Relaxed structures: Se

Hydrostatic pressure was applied to Se. The atoms and the lattice relaxed at each pressure.

Se (P3221), at 0.5 GPa, relaxed in PBE+D3(BJ) (VASP):
{"group": "P3_221", "cell": {"a": 4.016, "c": 5.142}, "sites": [["Se", "3b", 0, 0.2515, "5/6"]]}
